Computed properties of BaMgPt2O6 (Amm2)

BaMgPt2O6 was built from CaPtO3 (Cmcm) by replacing 50% of the Ca by Ba in an ordered pattern, then replacing Ca by Mg.

Structure relaxed by r2SCAN in our DFT code. Also run on that structure: the hybrid HSE06 (Quantum ESPRESSO). Relaxed separately: PBEsol (our DFT code).

Computing times, on virtual CPUs of a shared AMD EPYC server
Method | k-points | One run
r2SCAN (our DFT code) | 8×8×3 | 73 s on 1 CPU
PBEsol (our DFT code) | 8×8×3 | 54 s on 1 CPU
r2SCAN (our DFT code, second run) | 8×8×3 | 38 s on 1 CPU
TASK (VASP) | 8×8×3 | not given
HSE06 (Quantum ESPRESSO) | 4×4×2 | not given
DD-r2SCANH (VASP) | 4×4×2 | not given
One run is the wall time to compute the 10-atom cell from scratch, at fixed geometry with those k-points, plus any analysis of its bands, orbitals and charges, which differs between methods. One run of DD-r2SCANH (VASP) leaves out the run for its permittivity.

A machine-learned potential finds that this structure, once disturbed, distorts and gains at least 10 meV per atom. The HSE06 k-mesh misses a band edge, which was reached by a step of 0.11 eV along the r2SCAN bands. Spin-orbit coupling is left out of the properties listed below, though the crystal holds Pt.

Method | Band gap (eV) | Formation energy (eV/atom) | Volume per atom (Å³) | Mean static permittivity
r2SCAN | 1.21 | −1.480 | 12.28 | 16.4
HSE06 | 2.36 | n/a | n/a | n/a
PBEsol | 0.88 | −1.390 | 12.07 | n/a

In r2SCAN the gap is indirect; the valence edge is mainly O p and Pt d; the conduction edge is mainly Pt d and O p.

At 0 K, r2SCAN finds no imaginary vibration at the zone centre, though PBEsol finds it unstable against strain.

The crystal is orthorhombic (Amm2). Its primitive cell in JSON:
{"lattice_angstrom": [[1.5993, -5.0361, 0.0], [1.5993, 5.0361, 0.0], [0.0, 0.0, 7.6228]], "species": ["O", "O", "O", "O", "O", "O", "Ba", "Mg", "Pt", "Pt"], "fractional": [[0.0564, 0.9436, 0.25], [0.9161, 0.0839, 0.75], [0.6229, 0.3771, 0.5567], [0.3726, 0.6274, 0.4868], [0.3726, 0.6274, 0.0132], [0.6229, 0.3771, 0.9433], [0.7516, 0.2484, 0.25], [0.289, 0.711, 0.75], [0.998, 0.002, 0.9876], [0.998, 0.002, 0.5124]]}